Relaxed structures: Mg3N2

Films of Mg3N2 with (11-20) faces were cut to different thicknesses. Each has the bulk's composition, and bare surfaces. The in-plane lattice was held at the bulk's, and all atoms relaxed.

Mg3N2 (R-3c), relaxed in HSE06:
{"group": "R-3c", "cell": {"a": 5.381, "c": 14.243}, "sites": [["Mg", "18e", 0, 0.2985, 0.75], ["N", "12c", 0, 0, 0.1446]]}

Mg3N2 (R-3c), relaxed in r2SCAN+D3(BJ):
{"group": "R-3c", "cell": {"a": 5.36, "c": 14.179}, "sites": [["Mg", "18e", 0, 0.2988, 0.75], ["N", "12c", 0, 0, 0.1447]]}

The (11-20) surface of Mg3N2 (R-3c), 5.4 Å film, relaxed in HSE06:
20
Lattice="7.8192 0.0102 0 -0.4219 5.6579 0 0 0 17.854" pbc="T T F"
Mg 1.744 2.832 6.773
Mg 6.947 0.817 6.986
Mg 4.36 4.857 6.986
N 4.973 1.162 7.568
N 0.988 1.279 7.644
N 2.499 4.384 7.644
N 6.334 4.511 7.568
Mg 3.041 0.815 8.228
Mg 0.447 4.848 8.228
Mg 5.653 2.837 8.513
Mg 5.864 0.008 9.341
Mg 0.658 2.019 9.626
Mg 2.83 3.644 9.626
N 2.71 1.555 10.21
N 0.777 4.108 10.21
N 6.545 1.682 10.286
N 4.762 3.991 10.286
Mg 4.571 2.028 10.868
Mg 6.736 3.645 10.868
Mg 1.955 0.003 11.081

The (11-20) surface of Mg3N2 (R-3c), 5.4 Å film, relaxed in PBEsol:
20
Lattice="7.8438 0 0 -0.4306 5.6803 0 0 0 17.854" pbc="T T F"
Mg 1.746 2.84 6.766
Mg 6.974 0.82 6.967
Mg 4.361 4.861 6.967
N 4.996 1.151 7.568
N 0.996 1.274 7.647
N 2.496 4.407 7.647
N 6.34 4.529 7.568
Mg 3.054 0.819 8.229
Mg 0.437 4.861 8.229
Mg 5.668 2.84 8.513
Mg 5.883 0 9.341
Mg 0.653 2.021 9.625
Mg 2.839 3.66 9.625
N 2.711 1.567 10.207
N 0.78 4.114 10.207
N 6.555 1.689 10.286
N 4.78 3.991 10.286
Mg 4.576 2.021 10.887
Mg 6.759 3.66 10.887
Mg 1.961 0 11.088

The (11-20) surface of Mg3N2 (R-3c), 5.4 Å film, relaxed in r2SCAN:
20
Lattice="7.8311 0.0049 0 -0.4263 5.6689 0 0 0 17.854" pbc="T T F"
Mg 1.745 2.836 6.763
Mg 6.962 0.815 6.973
Mg 4.359 4.862 6.973
N 4.985 1.155 7.575
N 0.992 1.28 7.649
N 2.497 4.392 7.649
N 6.335 4.521 7.575
Mg 3.045 0.817 8.225
Mg 0.444 4.855 8.225
Mg 5.66 2.838 8.515
Mg 5.873 0.004 9.339
Mg 0.657 2.02 9.629
Mg 2.832 3.651 9.629
N 2.71 1.557 10.205
N 0.779 4.114 10.205
N 6.549 1.687 10.279
N 4.772 3.99 10.279
Mg 4.572 2.027 10.881
Mg 6.748 3.649 10.881
Mg 1.958 0.001 11.091

The (11-20) surface of Mg3N2 (R-3c), 5.4 Å film, relaxed in r2SCAN+D3(BJ):
20
Lattice="7.7876 0.0132 0 -0.4179 5.6337 0 0 0 17.854" pbc="T T F"
Mg 1.738 2.82 6.754
Mg 6.923 0.823 6.964
Mg 4.34 4.831 6.964
N 4.956 1.16 7.568
N 0.986 1.275 7.649
N 2.49 4.365 7.649
N 6.308 4.494 7.568
Mg 3.029 0.817 8.227
Mg 0.447 4.823 8.227
Mg 5.632 2.827 8.524
Mg 5.841 0.01 9.33
Mg 0.656 2.006 9.627
Mg 2.82 3.634 9.627
N 2.698 1.549 10.205
N 0.777 4.092 10.205
N 6.517 1.677 10.286
N 4.747 3.976 10.286
Mg 4.549 2.014 10.889
Mg 6.714 3.64 10.889
Mg 1.947 0.003 11.1

The (11-20) surface of Mg3N2 (R-3c), 8.1 Å film, relaxed in HSE06:
30
Lattice="7.8192 0.0102 0 -0.4219 5.6579 0 0 0 20.55" pbc="T T F"
Mg 1.744 2.832 6.733
Mg 6.946 0.809 6.978
Mg 4.361 4.865 6.978
N 4.985 1.169 7.606
N 0.993 1.264 7.589
N 2.495 4.399 7.589
N 6.321 4.504 7.606
Mg 3.039 0.842 8.253
Mg 0.448 4.821 8.253
Mg 5.653 2.837 8.606
Mg 5.864 0.008 9.305
Mg 0.637 2 9.516
Mg 2.851 3.663 9.516
N 2.665 1.633 10.215
N 0.823 4.03 10.215
N 6.574 1.638 10.335
N 4.732 4.035 10.335
Mg 4.547 2.005 11.034
Mg 6.76 3.668 11.034
Mg 1.955 0.003 11.245
Mg 1.744 2.832 11.944
Mg 6.949 0.847 12.297
Mg 4.358 4.826 12.297
N 1.076 1.164 12.944
N 2.412 4.499 12.944
N 4.902 1.269 12.961
N 6.405 4.404 12.961
Mg 3.037 0.804 13.572
Mg 0.451 4.859 13.572
Mg 5.653 2.837 13.817

The (11-20) surface of Mg3N2 (R-3c), 8.1 Å film, relaxed in PBEsol:
30
Lattice="7.8438 0 0 -0.4306 5.6803 0 0 0 20.55" pbc="T T F"
Mg 1.746 2.84 6.721
Mg 6.972 0.811 6.959
Mg 4.363 4.869 6.959
N 5.007 1.159 7.604
N 1.002 1.257 7.586
N 2.489 4.423 7.586
N 6.328 4.521 7.604
Mg 3.052 0.847 8.249
Mg 0.44 4.833 8.249
Mg 5.668 2.84 8.6
Mg 5.883 0 9.307
Mg 0.631 2.003 9.509
Mg 2.861 3.677 9.509
N 2.665 1.644 10.213
N 0.826 4.037 10.213
N 6.587 1.644 10.337
N 4.748 4.037 10.337
Mg 4.553 2.003 11.041
Mg 6.783 3.677 11.041
Mg 1.961 0 11.243
Mg 1.746 2.84 11.95
Mg 6.974 0.847 12.301
Mg 4.362 4.833 12.301
N 1.085 1.159 12.946
N 2.406 4.521 12.946
N 4.924 1.257 12.964
N 6.411 4.423 12.964
Mg 3.05 0.811 13.591
Mg 0.441 4.869 13.591
Mg 5.668 2.84 13.829

The (11-20) surface of Mg3N2 (R-3c), 8.1 Å film, relaxed in r2SCAN:
30
Lattice="7.8311 0.0049 0 -0.4263 5.6689 0 0 0 20.55" pbc="T T F"
Mg 1.745 2.836 6.719
Mg 6.961 0.806 6.964
Mg 4.359 4.87 6.964
N 4.997 1.163 7.61
N 0.997 1.265 7.591
N 2.492 4.407 7.591
N 6.324 4.514 7.61
Mg 3.043 0.845 8.249
Mg 0.446 4.826 8.249
Mg 5.66 2.838 8.602
Mg 5.873 0.004 9.303
Mg 0.635 2.003 9.515
Mg 2.854 3.668 9.515
N 2.665 1.637 10.215
N 0.824 4.034 10.215
N 6.58 1.639 10.335
N 4.74 4.037 10.335
Mg 4.551 2.006 11.035
Mg 6.77 3.67 11.035
Mg 1.958 0.001 11.247
Mg 1.745 2.836 11.948
Mg 6.959 0.848 12.301
Mg 4.362 4.829 12.301
N 1.081 1.16 12.94
N 2.408 4.511 12.94
N 4.913 1.267 12.959
N 6.408 4.409 12.959
Mg 3.045 0.803 13.586
Mg 0.444 4.868 13.586
Mg 5.66 2.838 13.831

The (11-20) surface of Mg3N2 (R-3c), 8.1 Å film, relaxed in r2SCAN+D3(BJ):
30
Lattice="7.7876 0.0132 0 -0.4179 5.6337 0 0 0 20.55" pbc="T T F"
Mg 1.738 2.82 6.716
Mg 6.922 0.815 6.963
Mg 4.342 4.839 6.963
N 4.966 1.167 7.608
N 0.993 1.259 7.597
N 2.483 4.381 7.597
N 6.297 4.487 7.608
Mg 3.026 0.844 8.255
Mg 0.449 4.796 8.255
Mg 5.632 2.827 8.611
Mg 5.841 0.01 9.298
Mg 0.634 1.99 9.515
Mg 2.842 3.651 9.515
N 2.653 1.627 10.217
N 0.823 4.014 10.217
N 6.546 1.633 10.333
N 4.717 4.02 10.333
Mg 4.528 1.996 11.035
Mg 6.736 3.657 11.035
Mg 1.947 0.003 11.252
Mg 1.738 2.82 11.939
Mg 6.92 0.851 12.295
Mg 4.343 4.803 12.295
N 1.072 1.16 12.942
N 2.404 4.48 12.942
N 4.886 1.266 12.953
N 6.377 4.388 12.953
Mg 3.028 0.808 13.587
Mg 0.448 4.832 13.587
Mg 5.632 2.827 13.834

The (11-20) surface of Mg3N2 (R-3c), 10.8 Å film, relaxed in HSE06:
40
Lattice="7.8192 0.0102 0 -0.4219 5.6579 0 0 0 23.246" pbc="T T F"
Mg 1.744 2.832 6.732
Mg 6.949 0.811 6.979
Mg 4.358 4.863 6.979
N 4.981 1.167 7.607
N 0.997 1.266 7.593
N 2.491 4.397 7.593
N 6.326 4.506 7.607
Mg 3.037 0.839 8.268
Mg 0.451 4.825 8.268
Mg 5.653 2.837 8.614
Mg 5.864 0.008 9.288
Mg 0.639 2.005 9.511
Mg 2.849 3.658 9.511
N 2.651 1.622 10.245
N 0.836 4.042 10.245
N 6.577 1.658 10.299
N 4.73 4.015 10.299
Mg 4.548 1.982 11.056
Mg 6.759 3.691 11.056
Mg 1.955 0.003 11.335
Mg 1.744 2.832 11.911
Mg 6.97 0.863 12.19
Mg 4.337 4.811 12.19
N 4.941 1.186 12.947
N 6.366 4.487 12.947
N 1.047 1.213 13.001
N 2.44 4.45 13.001
Mg 3.06 0.829 13.735
Mg 0.428 4.834 13.735
Mg 5.653 2.837 13.958
Mg 5.864 0.008 14.633
Mg 0.662 1.996 14.978
Mg 2.826 3.667 14.978
N 6.537 1.677 15.639
N 4.77 3.996 15.639
N 2.702 1.568 15.653
N 0.786 4.095 15.653
Mg 4.569 2.034 16.267
Mg 6.738 3.64 16.267
Mg 1.955 0.003 16.514

The (11-20) surface of Mg3N2 (R-3c), 10.8 Å film, relaxed in PBEsol:
40
Lattice="7.8438 0 0 -0.4306 5.6803 0 0 0 23.246" pbc="T T F"
Mg 1.746 2.84 6.719
Mg 6.975 0.813 6.956
Mg 4.36 4.868 6.956
N 5.002 1.158 7.601
N 1.006 1.258 7.588
N 2.485 4.422 7.588
N 6.333 4.523 7.601
Mg 3.05 0.844 8.262
Mg 0.442 4.837 8.262
Mg 5.668 2.84 8.603
Mg 5.883 0 9.287
Mg 0.633 2.008 9.501
Mg 2.858 3.672 9.501
N 2.652 1.632 10.242
N 0.839 4.049 10.242
N 6.588 1.665 10.297
N 4.747 4.015 10.297
Mg 4.555 1.979 11.059
Mg 6.781 3.702 11.059
Mg 1.961 0 11.329
Mg 1.746 2.84 11.917
Mg 6.996 0.861 12.187
Mg 4.339 4.819 12.187
N 4.963 1.175 12.95
N 6.373 4.505 12.95
N 1.055 1.208 13.004
N 2.437 4.472 13.004
Mg 3.074 0.832 13.745
Mg 0.418 4.849 13.745
Mg 5.668 2.84 13.959
Mg 5.883 0 14.643
Mg 0.657 1.997 14.984
Mg 2.835 3.684 14.984
N 6.548 1.683 15.645
N 4.787 3.998 15.645
N 2.7 1.582 15.658
N 0.791 4.099 15.658
Mg 4.575 2.028 16.29
Mg 6.76 3.653 16.29
Mg 1.961 0 16.527

The (11-20) surface of Mg3N2 (R-3c), 10.8 Å film, relaxed in r2SCAN:
40
Lattice="7.8311 0.0049 0 -0.4263 5.6689 0 0 0 23.246" pbc="T T F"
Mg 1.745 2.836 6.718
Mg 6.964 0.808 6.963
Mg 4.357 4.869 6.963
N 4.992 1.161 7.609
N 1.002 1.266 7.594
N 2.488 4.405 7.594
N 6.328 4.515 7.609
Mg 3.041 0.842 8.262
Mg 0.448 4.83 8.262
Mg 5.66 2.838 8.608
Mg 5.873 0.004 9.284
Mg 0.637 2.009 9.508
Mg 2.852 3.662 9.508
N 2.652 1.626 10.244
N 0.837 4.045 10.244
N 6.582 1.66 10.298
N 4.738 4.017 10.298
Mg 4.553 1.981 11.057
Mg 6.767 3.695 11.057
Mg 1.958 0.001 11.333
Mg 1.745 2.836 11.913
Mg 6.981 0.861 12.189
Mg 4.34 4.816 12.189
N 4.951 1.182 12.948
N 6.369 4.494 12.948
N 1.05 1.211 13.002
N 2.439 4.46 13.002
Mg 3.066 0.828 13.738
Mg 0.424 4.843 13.738
Mg 5.66 2.838 13.962
Mg 5.873 0.004 14.638
Mg 0.661 1.995 14.984
Mg 2.828 3.676 14.984
N 6.542 1.681 15.637
N 4.779 3.996 15.637
N 2.701 1.571 15.652
N 0.788 4.101 15.652
Mg 4.57 2.034 16.283
Mg 6.75 3.642 16.283
Mg 1.958 0.001 16.528

The (11-20) surface of Mg3N2 (R-3c), 10.8 Å film, relaxed in r2SCAN+D3(BJ):
40
Lattice="7.7876 0.0132 0 -0.4179 5.6337 0 0 0 23.246" pbc="T T F"
Mg 1.738 2.82 6.722
Mg 6.924 0.816 6.968
Mg 4.339 4.837 6.968
N 4.961 1.165 7.612
N 0.997 1.26 7.606
N 2.479 4.38 7.606
N 6.302 4.488 7.612
Mg 3.025 0.84 8.274
Mg 0.451 4.8 8.274
Mg 5.632 2.827 8.621
Mg 5.841 0.01 9.285
Mg 0.636 1.995 9.514
Mg 2.84 3.645 9.514
N 2.642 1.616 10.249
N 0.834 4.024 10.249
N 6.548 1.653 10.301
N 4.716 4 10.301
Mg 4.53 1.973 11.06
Mg 6.733 3.68 11.06
Mg 1.947 0.003 11.337
Mg 1.738 2.82 11.909
Mg 6.942 0.863 12.186
Mg 4.321 4.79 12.186
N 4.925 1.183 12.945
N 6.339 4.47 12.945
N 1.043 1.207 12.997
N 2.433 4.433 12.997
Mg 3.049 0.828 13.732
Mg 0.427 4.812 13.732
Mg 5.632 2.827 13.961
Mg 5.841 0.01 14.625
Mg 0.66 1.983 14.972
Mg 2.816 3.657 14.972
N 2.688 1.563 15.64
N 6.511 1.672 15.634
N 4.752 3.982 15.634
N 0.788 4.077 15.64
Mg 4.548 2.02 16.278
Mg 6.715 3.633 16.278
Mg 1.947 0.003 16.524
